Hexagonal NbWMo2Te8 from first principles

This crystal was modelled from WMoTe4 (P-6m2; itself made from WTe2 by substitution) by replacing 50% of the W by Nb in an ordered pattern. Its cell repeats the parent's along one axis only, so it is a superlattice, whose gap and energy can be far from those of a well-mixed alloy.

rVV10: plane-wave DFT (our DFT code), gave the structure

Computing times, on virtual CPUs of a shared Intel Xeon (Granite Rapids) server
Method | k-points | One run
rVV10 (our DFT code) | 10×10×1 | 2.8 min on 1 CPU
r2SCAN (VASP) | 10×10×1 | not given
One run is the wall time to compute the 12-atom cell from scratch, at fixed geometry with those k-points, plus any analysis of its bands, orbitals and charges, which differs between methods.

The density of states is a broadened average over interpolated bands, and can be 20% or more from the value at the Fermi level itself. The geometry comes from the rVV10 functional, which tends to make lattice constants too large, by up to about 3%.

Formation energy (eV/atom): rVV10 gives −0.170
Volume per atom (Å³): rVV10 gives 26.96
Density of states within 0.4 eV of E_F (states/eV per atom): rVV10 gives 0.29

It has no band gap in rVV10, and the states at the Fermi level are mainly Nb d and Te p.

data_NbWMo2Te8
_symmetry_space_group_name_H-M 'P-6m2'
_symmetry_Int_Tables_number 187
_cell_length_a 3.631
_cell_length_b 3.631
_cell_length_c 28.337
_cell_angle_alpha 90
_cell_angle_beta 90
_cell_angle_gamma 120
loop_
_atom_site_label
_atom_site_fract_x
_atom_site_fract_y
_atom_site_fract_z
Mo1 0 0 0.2502
Te1 0.6667 0.3333 0.3142
Te2 0.6667 0.3333 0.1863
Te3 0 0 0.4359
Te4 0 0 0.0667
Nb1 0.6667 0.3333 0
W1 0.6667 0.3333 0.5